Relaxed structures: MgLa2Zn3Al4

In MgLa2Zn3Al4, every Zn atom was replaced by Li or Cu. Each began in the structure of MgLa2Zn3Al4, and the atoms and the lattice relaxed within its symmetry.

MgLa2Zn3Al4 (P-4m2), relaxed in PBEsol (our DFT code):
{"group": "P-4m2", "cell": {"a": 4.303, "c": 10.953}, "sites": [["Al", "1c", 0.5, 0.5, 0.5], ["Al", "1d", 0, 0, 0.5], ["Al", "2g", 0, 0.5, 0.8553], ["La", "2g", 0, 0.5, 0.2585], ["Mg", "1a", 0, 0, 0], ["Zn", "1b", 0.5, 0.5, 0], ["Zn", "2g", 0, 0.5, 0.6299]]}

MgLa2Zn3Al4 (P-4m2), relaxed in LDA (VASP):
{"group": "P-4m2", "cell": {"a": 4.268, "c": 10.837}, "sites": [["Al", "1c", 0.5, 0.5, 0.5], ["Al", "1d", 0, 0, 0.5], ["Al", "2g", 0, 0.5, 0.8555], ["La", "2g", 0, 0.5, 0.2583], ["Mg", "1a", 0, 0, 0], ["Zn", "1b", 0.5, 0.5, 0], ["Zn", "2g", 0, 0.5, 0.6296]]}

MgLa2Zn3Al4 (P-4m2), relaxed in r2SCAN+SOC (our DFT code):
{"group": "P-4m2", "cell": {"a": 4.342, "c": 11.031}, "sites": [["Al", "1c", 0.5, 0.5, 0.5], ["Al", "1d", 0, 0, 0.5], ["Al", "2g", 0, 0.5, 0.8563], ["La", "2g", 0, 0.5, 0.2577], ["Mg", "1a", 0, 0, 0], ["Zn", "1b", 0.5, 0.5, 0], ["Zn", "2g", 0, 0.5, 0.6299]]}

MgLa2Zn3Al4 (P-4m2), relaxed in HSE06 (our DFT code):
{"group": "P-4m2", "cell": {"a": 4.352, "c": 11.105}, "sites": [["Al", "1c", 0.5, 0.5, 0.5], ["Al", "1d", 0, 0, 0.5], ["Al", "2g", 0, 0.5, 0.8564], ["La", "2g", 0, 0.5, 0.2577], ["Mg", "1a", 0, 0, 0], ["Zn", "1b", 0.5, 0.5, 0], ["Zn", "2g", 0, 0.5, 0.6309]]}

MgLa2Li3Al4 (P-4m2), unstable to distortion according to a learned potential, relaxed in PBEsol (our DFT code):
{"group": "P-4m2", "cell": {"a": 4.269, "c": 11.923}, "sites": [["Al", "1c", 0.5, 0.5, 0.5], ["Al", "1d", 0, 0, 0.5], ["Al", "2g", 0, 0.5, 0.8433], ["La", "2g", 0, 0.5, 0.2677], ["Li", "1b", 0.5, 0.5, 0], ["Li", "2g", 0, 0.5, 0.6246], ["Mg", "1a", 0, 0, 0]]}

MgLa2Li3Al4 (P-4m2), unstable to distortion according to a learned potential, relaxed in r2SCAN+SOC (our DFT code):
{"group": "P-4m2", "cell": {"a": 4.339, "c": 11.952}, "sites": [["Al", "1c", 0.5, 0.5, 0.5], ["Al", "1d", 0, 0, 0.5], ["Al", "2g", 0, 0.5, 0.8457], ["La", "2g", 0, 0.5, 0.2663], ["Li", "1b", 0.5, 0.5, 0], ["Li", "2g", 0, 0.5, 0.6242], ["Mg", "1a", 0, 0, 0]]}

MgLa2Li3Al4 (P-4m2), unstable to distortion according to a learned potential, relaxed in HSE06 (our DFT code):
{"group": "P-4m2", "cell": {"a": 4.319, "c": 11.971}, "sites": [["Al", "1c", 0.5, 0.5, 0.5], ["Al", "1d", 0, 0, 0.5], ["Al", "2g", 0, 0.5, 0.8445], ["La", "2g", 0, 0.5, 0.2669], ["Li", "1b", 0.5, 0.5, 0], ["Li", "2g", 0, 0.5, 0.6241], ["Mg", "1a", 0, 0, 0]]}

MgLa2Cu3Al4 (P-4m2), relaxed in PBEsol (our DFT code):
{"group": "P-4m2", "cell": {"a": 4.254, "c": 10.717}, "sites": [["Al", "1c", 0.5, 0.5, 0.5], ["Al", "1d", 0, 0, 0.5], ["Al", "2g", 0, 0.5, 0.8478], ["Cu", "1b", 0.5, 0.5, 0], ["Cu", "2g", 0, 0.5, 0.6214], ["La", "2g", 0, 0.5, 0.2637], ["Mg", "1a", 0, 0, 0]]}

MgLa2Cu3Al4 (P-4m2), relaxed in LDA (VASP):
{"group": "P-4m2", "cell": {"a": 4.226, "c": 10.583}, "sites": [["Al", "1c", 0.5, 0.5, 0.5], ["Al", "1d", 0, 0, 0.5], ["Al", "2g", 0, 0.5, 0.8482], ["Cu", "1b", 0.5, 0.5, 0], ["Cu", "2g", 0, 0.5, 0.621], ["La", "2g", 0, 0.5, 0.2627], ["Mg", "1a", 0, 0, 0]]}

MgLa2Cu3Al4 (P-4m2), relaxed in r2SCAN+SOC (our DFT code):
{"group": "P-4m2", "cell": {"a": 4.308, "c": 10.714}, "sites": [["Al", "1c", 0.5, 0.5, 0.5], ["Al", "1d", 0, 0, 0.5], ["Al", "2g", 0, 0.5, 0.8503], ["Cu", "1b", 0.5, 0.5, 0], ["Cu", "2g", 0, 0.5, 0.6213], ["La", "2g", 0, 0.5, 0.2607], ["Mg", "1a", 0, 0, 0]]}

MgLa2Cu3Al4 (P-4m2), relaxed in HSE06 (our DFT code):
{"group": "P-4m2", "cell": {"a": 4.308, "c": 10.848}, "sites": [["Al", "1c", 0.5, 0.5, 0.5], ["Al", "1d", 0, 0, 0.5], ["Al", "2g", 0, 0.5, 0.8464], ["Cu", "1b", 0.5, 0.5, 0], ["Cu", "2g", 0, 0.5, 0.6201], ["La", "2g", 0, 0.5, 0.2633], ["Mg", "1a", 0, 0, 0]]}

MgLa2Li3Al4 (P-4m2), held on the lattice of MgLa2Zn3Al4, relaxed in r2SCAN (our DFT code):
{"group": "P-4m2", "cell": {"a": 4.342, "c": 11.031}, "sites": [["Al", "1c", 0.5, 0.5, 0.5], ["Al", "1d", 0, 0, 0.5], ["Al", "2g", 0, 0.5, 0.8468], ["La", "2g", 0, 0.5, 0.2611], ["Li", "1b", 0.5, 0.5, 0], ["Li", "2g", 0, 0.5, 0.6195], ["Mg", "1a", 0, 0, 0]]}

MgLa2Li3Al4 (P-4m2), held on the lattice of MgLa2Zn3Al4, relaxed in PBEsol (our DFT code):
{"group": "P-4m2", "cell": {"a": 4.303, "c": 10.953}, "sites": [["Al", "1c", 0.5, 0.5, 0.5], ["Al", "1d", 0, 0, 0.5], ["Al", "2g", 0, 0.5, 0.8432], ["La", "2g", 0, 0.5, 0.2629], ["Li", "1b", 0.5, 0.5, 0], ["Li", "2g", 0, 0.5, 0.6183], ["Mg", "1a", 0, 0, 0]]}

MgLa2Li3Al4 (P-4m2), held on the lattice of MgLa2Zn3Al4, relaxed in r2SCAN+SOC (our DFT code):
{"group": "P-4m2", "cell": {"a": 4.342, "c": 11.032}, "sites": [["Al", "1c", 0.5, 0.5, 0.5], ["Al", "1d", 0, 0, 0.5], ["Al", "2g", 0, 0.5, 0.8468], ["La", "2g", 0, 0.5, 0.261], ["Li", "1b", 0.5, 0.5, 0], ["Li", "2g", 0, 0.5, 0.6197], ["Mg", "1a", 0, 0, 0]]}

MgLa2Li3Al4 (P-4m2), held on the lattice of MgLa2Zn3Al4, relaxed in HSE06 (our DFT code):
{"group": "P-4m2", "cell": {"a": 4.351, "c": 11.106}, "sites": [["Al", "1c", 0.5, 0.5, 0.5], ["Al", "1d", 0, 0, 0.5], ["Al", "2g", 0, 0.5, 0.8448], ["La", "2g", 0, 0.5, 0.2622], ["Li", "1b", 0.5, 0.5, 0], ["Li", "2g", 0, 0.5, 0.6187], ["Mg", "1a", 0, 0, 0]]}
